Relaxed structures: BaAu2

Biaxial strain was applied to BaAu2 in the (10-10) plane. Positive strain is tensile. The atoms and the rest of the lattice relaxed, so that the only stress is the imposed one.

BaAu2 (P6/mmm), relaxed in PBEsol (our DFT code):
{"group": "P6/mmm", "cell": {"a": 4.777, "c": 4.128}, "sites": [["Au", "2d", "1/3", "2/3", 0.5], ["Ba", "1a", 0, 0, 0]]}

BaAu2 (P6/mmm), relaxed in optB88-vdW (VASP):
{"group": "P6/mmm", "cell": {"a": 4.882, "c": 4.124}, "sites": [["Au", "2d", "1/3", "2/3", 0.5], ["Ba", "1a", 0, 0, 0]]}

BaAu2 (P6/mmm), relaxed in PW91 (SIESTA):
{"group": "P6/mmm", "cell": {"a": 4.851, "c": 4.2}, "sites": [["Au", "2d", "1/3", "2/3", 0.5], ["Ba", "1a", 0, 0, 0]]}

BaAu2 (P6/mmm), -1% biaxial strain in the (10-10) plane, relaxed in PBEsol (our DFT code):
{"group": "Cmmm", "cell": {"a": 4.729, "b": 8.362, "c": 4.087}, "sites": [["Au", "4j", 0, 0.3349, 0.5], ["Ba", "2a", 0, 0, 0]]}

BaAu2 (P6/mmm), -1% biaxial strain in the (10-10) plane, relaxed in optB88-vdW (VASP):
{"group": "Cmmm", "cell": {"a": 4.833, "b": 8.544, "c": 4.083}, "sites": [["Au", "4j", 0, 0.3348, 0.5], ["Ba", "2a", 0, 0, 0]]}

BaAu2 (P6/mmm), -1% biaxial strain in the (10-10) plane, relaxed in r2SCAN (our DFT code):
{"group": "Cmmm", "cell": {"a": 4.788, "b": 8.463, "c": 4.164}, "sites": [["Au", "4j", 0, 0.3348, 0.5], ["Ba", "2a", 0, 0, 0]]}

BaAu2 (P6/mmm), -0.5% biaxial strain in the (10-10) plane, relaxed in PBEsol (our DFT code):
{"group": "Cmmm", "cell": {"a": 4.753, "b": 8.318, "c": 4.108}, "sites": [["Au", "4j", 0, 0.3341, 0.5], ["Ba", "2a", 0, 0, 0]]}

BaAu2 (P6/mmm), -0.5% biaxial strain in the (10-10) plane, relaxed in optB88-vdW (VASP):
{"group": "Cmmm", "cell": {"a": 4.858, "b": 8.5, "c": 4.103}, "sites": [["Au", "4j", 0, 0.3341, 0.5], ["Ba", "2a", 0, 0, 0]]}

BaAu2 (P6/mmm), -0.5% biaxial strain in the (10-10) plane, relaxed in r2SCAN (our DFT code):
{"group": "Cmmm", "cell": {"a": 4.812, "b": 8.42, "c": 4.185}, "sites": [["Au", "4j", 0, 0.3341, 0.5], ["Ba", "2a", 0, 0, 0]]}

BaAu2 (P6/mmm), +0.5% biaxial strain in the (10-10) plane, relaxed in PBEsol (our DFT code):
{"group": "Cmmm", "cell": {"a": 4.8, "b": 8.229, "c": 4.149}, "sites": [["Au", "4j", 0, 0.3325, 0.5], ["Ba", "2a", 0, 0, 0]]}

BaAu2 (P6/mmm), +0.5% biaxial strain in the (10-10) plane, relaxed in optB88-vdW (VASP):
{"group": "Cmmm", "cell": {"a": 4.906, "b": 8.412, "c": 4.144}, "sites": [["Au", "4j", 0, 0.3326, 0.5], ["Ba", "2a", 0, 0, 0]]}

BaAu2 (P6/mmm), +0.5% biaxial strain in the (10-10) plane, relaxed in r2SCAN (our DFT code):
{"group": "Cmmm", "cell": {"a": 4.86, "b": 8.334, "c": 4.227}, "sites": [["Au", "4j", 0, 0.3325, 0.5], ["Ba", "2a", 0, 0, 0]]}

BaAu2 (P6/mmm), +1% biaxial strain in the (10-10) plane, relaxed in PBEsol (our DFT code):
{"group": "Cmmm", "cell": {"a": 4.824, "b": 8.185, "c": 4.169}, "sites": [["Au", "4j", 0, 0.3317, 0.5], ["Ba", "2a", 0, 0, 0]]}

BaAu2 (P6/mmm), +1% biaxial strain in the (10-10) plane, relaxed in optB88-vdW (VASP):
{"group": "Cmmm", "cell": {"a": 4.931, "b": 8.369, "c": 4.165}, "sites": [["Au", "4j", 0, 0.3318, 0.5], ["Ba", "2a", 0, 0, 0]]}

BaAu2 (P6/mmm), +1% biaxial strain in the (10-10) plane, relaxed in r2SCAN (our DFT code):
{"group": "Cmmm", "cell": {"a": 4.885, "b": 8.292, "c": 4.248}, "sites": [["Au", "4j", 0, 0.3317, 0.5], ["Ba", "2a", 0, 0, 0]]}

BaAu2 (P6/mmm), +1% biaxial strain in the (10-10) plane, relaxed in PW91 (SIESTA):
{"group": "Cmmm", "cell": {"a": 4.9, "b": 8.321, "c": 4.242}, "sites": [["Au", "4j", 0, 0.3318, 0.5], ["Ba", "2a", 0, 0, 0]]}

BaAu2 (P6/mmm), +1% biaxial strain in the (10-10) plane, other dimensions held, relaxed in PBEsol (our DFT code):
{"group": "Cmmm", "cell": {"a": 4.824, "b": 8.273, "c": 4.169}, "sites": [["Au", "4j", 0, 0.3325, 0.5], ["Ba", "2a", 0, 0, 0]]}

BaAu2 (P6/mmm), +1% biaxial strain in the (10-10) plane, other dimensions held, relaxed in optB88-vdW (VASP):
{"group": "Cmmm", "cell": {"a": 4.931, "b": 8.456, "c": 4.165}, "sites": [["Au", "4j", 0, 0.3326, 0.5], ["Ba", "2a", 0, 0, 0]]}

BaAu2 (P6/mmm), +1% biaxial strain in the (10-10) plane, other dimensions held, relaxed in r2SCAN (our DFT code):
{"group": "Cmmm", "cell": {"a": 4.885, "b": 8.377, "c": 4.248}, "sites": [["Au", "4j", 0, 0.3325, 0.5], ["Ba", "2a", 0, 0, 0]]}
